Relaxed structures: Ni2B

One point defect at a time was put into Ni2B: B vacancy; B interstitial. The perfect cell has 24 atoms. Its lattice was held, and the atoms relaxed.

A neutral B vacancy in Ni2B (I4/mcm), 24-atom cell, relaxed in PBEsol (Quantum ESPRESSO):
{"group": "I422", "cell": {"a": 6.96, "c": 8.419}, "sites": [["B", "2b", 0, 0, 0.5], ["B", "4c", 0, 0.5, 0], ["B", "4d", 0, 0.5, 0.25], ["B", "4e", 0, 0, 0.2503], ["Ni", "16k", 0.0767, 0.2495, 0.1269], ["Ni", "16k", 0.0852, 0.2503, 0.6233]]}

A neutral B interstitial in Ni2B (I4/mcm), 24-atom cell, relaxed in PBEsol (Quantum ESPRESSO):
25
Lattice="0 -4.9214 4.2096 -4.9214 0 4.2096 -4.9214 0 -4.2096" pbc="T T T"
B -4.935 -0.058 -3.177
Ni -4.014 -1.41 -0.336
Ni -1.61 -0.828 -0.051
Ni -5.721 -3.253 -0.005
Ni -6.572 -0.8 -0.005
B -7.393 -2.457 1.042
B -4.303 -2.457 1.042
B -2.425 -2.457 1.042
Ni -8.134 -0.817 1.899
Ni -3.339 -0.897 2.022
Ni -6.572 -4.114 2.089
Ni -1.61 -4.087 2.135
Ni -9.037 -3.269 2.143
Ni -5.721 -1.661 2.089
Ni -0.875 -1.633 2.079
Ni -4.014 -3.505 2.421
B -7.355 -2.456 3.048
B -5.094 -4.918 3.147
B -2.434 -2.459 3.246
Ni -5.796 -3.281 4.215
Ni -4.116 -1.646 4.15
Ni -8.26 -4.018 4.272
Ni -3.212 -4.097 4.395
B -4.935 -4.856 5.262
B -4.911 -4.918 7.357
